Relaxed structures: Cs2PtI6

In Cs2PtI6, every I atom was replaced by Cl or Br. Each began in the structure of Cs2PtI6, and the atoms and the lattice relaxed within its symmetry.

Cs2PtI6 (Fm-3m), relaxed in optB88-vdW (CP2K):
{"group": "Fm-3m", "cell": {"a": 11.465}, "sites": [["Cs", "8c", 0.25, 0.25, 0.25], ["I", "24e", 0, 0, 0.2399], ["Pt", "4a", 0, 0, 0]]}

Cs2PtCl6 (Fm-3m), relaxed in optB88-vdW (CP2K):
{"group": "Fm-3m", "cell": {"a": 10.178}, "sites": [["Cl", "24e", 0, 0, 0.2329], ["Cs", "8c", 0.25, 0.25, 0.25], ["Pt", "4a", 0, 0, 0]]}

Cs2PtBr6 (Fm-3m), relaxed in optB88-vdW (CP2K):
{"group": "Fm-3m", "cell": {"a": 10.667}, "sites": [["Br", "24e", 0, 0, 0.238], ["Cs", "8c", 0.25, 0.25, 0.25], ["Pt", "4a", 0, 0, 0]]}

Cs2PtBr6 (Fm-3m), held on the lattice of Cs2PtI6, relaxed in r2SCAN (VASP):
{"group": "Fm-3m", "cell": {"a": 11.568}, "sites": [["Br", "24e", 0, 0, 0.2161], ["Cs", "8c", 0.25, 0.25, 0.25], ["Pt", "4a", 0, 0, 0]]}

Cs2PtBr6 (Fm-3m), held on the lattice of Cs2PtI6, relaxed in PBEsol (VASP):
{"group": "Fm-3m", "cell": {"a": 11.284}, "sites": [["Br", "24e", 0, 0, 0.2197], ["Cs", "8c", 0.25, 0.25, 0.25], ["Pt", "4a", 0, 0, 0]]}

Cs2PtBr6 (Fm-3m), held on the lattice of Cs2PtI6, relaxed in optB88-vdW (CP2K):
{"group": "Fm-3m", "cell": {"a": 11.464}, "sites": [["Br", "24e", 0, 0, 0.2225], ["Cs", "8c", 0.25, 0.25, 0.25], ["Pt", "4a", 0, 0, 0]]}
